Relaxed structures: CdZnGe2As4

In CdZnGe2As4, every As atom was replaced by Sb or Bi. Each began in the structure of CdZnGe2As4, and the atoms and the lattice relaxed within its symmetry.

CdZnGe2As4 (I-4), relaxed in r2SCANh (our DFT code):
{"group": "I-4", "cell": {"a": 5.809, "c": 11.253}, "sites": [["As", "8g", 0.2342, 0.2389, 0.3703], ["Cd", "2a", 0, 0, 0], ["Ge", "2b", 0, 0, 0.5], ["Ge", "2c", 0, 0.5, 0.25], ["Zn", "2d", 0, 0.5, 0.75]]}

CdZnGe2As4 (I-4), relaxed in LDA (CP2K):
{"group": "I-4", "cell": {"a": 5.742, "c": 11.178}, "sites": [["As", "8g", 0.2373, 0.2383, 0.3701], ["Cd", "2a", 0, 0, 0], ["Ge", "2b", 0, 0, 0.5], ["Ge", "2c", 0, 0.5, 0.25], ["Zn", "2d", 0, 0.5, 0.75]]}

CdZnGe2Sb4 (I-4), relaxed in PBEsol (our DFT code):
{"group": "I-4", "cell": {"a": 6.213, "c": 12.23}, "sites": [["Cd", "2a", 0, 0, 0], ["Ge", "2b", 0, 0, 0.5], ["Ge", "2c", 0, 0.5, 0.25], ["Sb", "8g", 0.2396, 0.7559, 0.6292], ["Zn", "2d", 0, 0.5, 0.75]]}

CdZnGe2Sb4 (I-4), relaxed in optPBE-vdW (VASP):
{"group": "I-4", "cell": {"a": 6.36, "c": 12.497}, "sites": [["Cd", "2a", 0, 0, 0], ["Ge", "2b", 0, 0, 0.5], ["Ge", "2c", 0, 0.5, 0.25], ["Sb", "8g", 0.2398, 0.7572, 0.629], ["Zn", "2d", 0, 0.5, 0.75]]}

CdZnGe2Sb4 (I-4), relaxed in r2SCANh (our DFT code):
{"group": "I-4", "cell": {"a": 6.232, "c": 12.231}, "sites": [["Cd", "2a", 0, 0, 0], ["Ge", "2b", 0, 0, 0.5], ["Ge", "2c", 0, 0.5, 0.25], ["Sb", "8g", 0.2401, 0.7593, 0.6291], ["Zn", "2d", 0, 0.5, 0.75]]}

CdZnGe2Sb4 (I-4), relaxed in HSE06 (our DFT code):
{"group": "I-4", "cell": {"a": 6.264, "c": 12.266}, "sites": [["Cd", "2a", 0, 0, 0], ["Ge", "2b", 0, 0, 0.5], ["Ge", "2c", 0, 0.5, 0.25], ["Sb", "8g", 0.2397, 0.2406, 0.3711], ["Zn", "2d", 0, 0.5, 0.75]]}

CdZnGe2Sb4 (I-4), relaxed in LDA (CP2K):
{"group": "I-4", "cell": {"a": 6.159, "c": 12.114}, "sites": [["Cd", "2a", 0, 0, 0], ["Ge", "2b", 0, 0, 0.5], ["Ge", "2c", 0, 0.5, 0.25], ["Sb", "8g", 0.2394, 0.7562, 0.6292], ["Zn", "2d", 0, 0.5, 0.75]]}

CdZnGe2Bi4 (I-4), relaxed in PBEsol (our DFT code):
{"group": "I-4", "cell": {"a": 6.432, "c": 12.634}, "sites": [["Bi", "8g", 0.2399, 0.754, 0.629], ["Cd", "2a", 0, 0, 0], ["Ge", "2b", 0, 0, 0.5], ["Ge", "2c", 0, 0.5, 0.25], ["Zn", "2d", 0, 0.5, 0.75]]}

CdZnGe2Bi4 (I-4), relaxed in optPBE-vdW (VASP):
{"group": "I-4", "cell": {"a": 6.587, "c": 12.9}, "sites": [["Bi", "8g", 0.2402, 0.756, 0.6289], ["Cd", "2a", 0, 0, 0], ["Ge", "2b", 0, 0, 0.5], ["Ge", "2c", 0, 0.5, 0.25], ["Zn", "2d", 0, 0.5, 0.75]]}

CdZnGe2Bi4 (I-4), relaxed in r2SCAN+SOC (our DFT code):
{"group": "I-4", "cell": {"a": 6.481, "c": 12.806}, "sites": [["Bi", "8g", 0.2394, 0.7542, 0.6292], ["Cd", "2a", 0, 0, 0], ["Ge", "2b", 0, 0, 0.5], ["Ge", "2c", 0, 0.5, 0.25], ["Zn", "2d", 0, 0.5, 0.75]]}

CdZnGe2Bi4 (I-4), relaxed in HSE06 (our DFT code):
{"group": "I-4", "cell": {"a": 6.479, "c": 12.673}, "sites": [["Bi", "8g", 0.2409, 0.7581, 0.6287], ["Cd", "2a", 0, 0, 0], ["Ge", "2b", 0, 0, 0.5], ["Ge", "2c", 0, 0.5, 0.25], ["Zn", "2d", 0, 0.5, 0.75]]}

CdZnGe2Bi4 (I-4), relaxed in LDA (CP2K):
{"group": "I-4", "cell": {"a": 6.355, "c": 12.489}, "sites": [["Bi", "8g", 0.2397, 0.7542, 0.629], ["Cd", "2a", 0, 0, 0], ["Ge", "2b", 0, 0, 0.5], ["Ge", "2c", 0, 0.5, 0.25], ["Zn", "2d", 0, 0.5, 0.75]]}
